Relaxed structures: HgSbAs

In HgSbAs, every Sb atom was replaced by P or Bi. Each began in the structure of HgSbAs, and the atoms and the lattice relaxed within its symmetry.

HgSbAs (R3m), relaxed in WC (SIESTA):
{"group": "R3m", "cell": {"a": 3.867, "c": 16.772}, "sites": [["As", "3a", 0, 0, 0.7777], ["Hg", "3a", 0, 0, 0.0039], ["Sb", "3a", 0, 0, 0.545]]}

HgBiAs (R3m), relaxed in PBEsol (VASP):
{"group": "R3m", "cell": {"a": 4.019, "c": 17.713}, "sites": [["As", "3a", 0, 0, 0.7815], ["Bi", "3a", 0, 0, 0.5384], ["Hg", "3a", 0, 0, 0.0068]]}

HgBiAs (R3m), relaxed in WC (SIESTA):
{"group": "R3m", "cell": {"a": 3.991, "c": 16.661}, "sites": [["As", "3a", 0, 0, 0.2271], ["Bi", "3a", 0, 0, 0.4537], ["Hg", "3a", 0, 0, 0.9926]]}

HgBiAs (R3m), held on the lattice of HgSbAs, relaxed in PBEsol (VASP):
{"group": "R3m", "cell": {"a": 3.896, "c": 17.868}, "sites": [["As", "3a", 0, 0, 0.7801], ["Bi", "3a", 0, 0, 0.5399], ["Hg", "3a", 0, 0, 0.0066]]}

HgBiAs (R3m), held on the lattice of HgSbAs, relaxed in WC (SIESTA):
{"group": "R3m", "cell": {"a": 3.867, "c": 16.771}, "sites": [["As", "3a", 0, 0, 0.7721], ["Bi", "3a", 0, 0, 0.5471], ["Hg", "3a", 0, 0, 0.0074]]}
